Trigonal LaYBr3Cl3 from first principles

LaYBr3Cl3 was derived from LaCl3 (P63/m) by replacing 50% of the La by Y in an ordered pattern, then making a 2 + 2 superlattice of Cl and Br (0001) planes.

Method
VASP relaxed the cell in PBEsol, with PBE PAW potentials (Cl, Br, Y_sv, La), a 450 eV cutoff, Gaussian smearing of 0.02 eV. A copy was also relaxed with the machine-learned potential MACE-MPA-0.

Computing times, on virtual CPUs of a shared server
Method | k-points | One run
PBEsol (VASP) | 4×4×3 | 6.1 min on 2 CPUs
MACE-MPA-0 | n/a | under 1 s on 1 CPU
One run is the wall time to compute the 16-atom cell from scratch, at fixed geometry with those k-points, plus any analysis of its bands, orbitals and charges, which differs between methods.

The formation energy's elemental references include the Br2 molecule.

Structure
The crystal is trigonal (P3). Its primitive cell in fractional coordinates:
a, b, c = 7.648, 7.648, 8.425 Å; α, β, γ = 90°, 90°, 120°
Br 0.0773 0.3713 0.37
Br 0.7052 0.0927 0.6304
Br 0.9073 0.6125 0.6304
Br 0.294 0.9227 0.37
Br 0.6287 0.706 0.37
Br 0.3875 0.2948 0.6304
Cl 0.0831 0.3912 0.8793
Cl 0.692 0.0984 0.1206
Cl 0.9016 0.5936 0.1206
Cl 0.308 0.9169 0.8793
Cl 0.6088 0.692 0.8793
Cl 0.4064 0.308 0.1206
Y 0.6667 0.3333 0.365
Y 0.6667 0.3333 0.885
La 0.3333 0.6667 0.1173
La 0.3333 0.6667 0.6322

Stability
At 0 K, MACE-MPA-0 finds no imaginary vibration at the zone centre.

Properties
Band gap (eV): PBEsol gives 3.50
Formation energy (eV/atom): PBEsol gives −2.254, MACE-MPA-0 gives −2.276
Volume per atom (Å³): PBEsol gives 26.67, MACE-MPA-0 gives 29.07
Bulk modulus (GPa): MACE-MPA-0 gives 19

In PBEsol the gap is direct in this ordered cell; the valence edge is mainly Br p and Cl p. PBE in the program GPAW has no result, as it didn't converge within the allowed steps.